Relaxed structures: HgZnC2O6

In HgZnC2O6, every Zn atom was replaced by Mg, Cu or Cd. Each began in the structure of HgZnC2O6, and the atoms and the lattice relaxed within its symmetry.

HgCdC2O6 (R-3), held on the lattice of HgZnC2O6, relaxed in PBE (VASP):
{"group": "R-3", "cell": {"a": 4.904, "c": 16.244}, "sites": [["C", "6c", 0, 0, 0.2487], ["Cd", "3b", 0, 0, 0.5], ["Hg", "3a", 0, 0, 0], ["O", "18f", 0.0105, 0.2679, 0.2487]]}
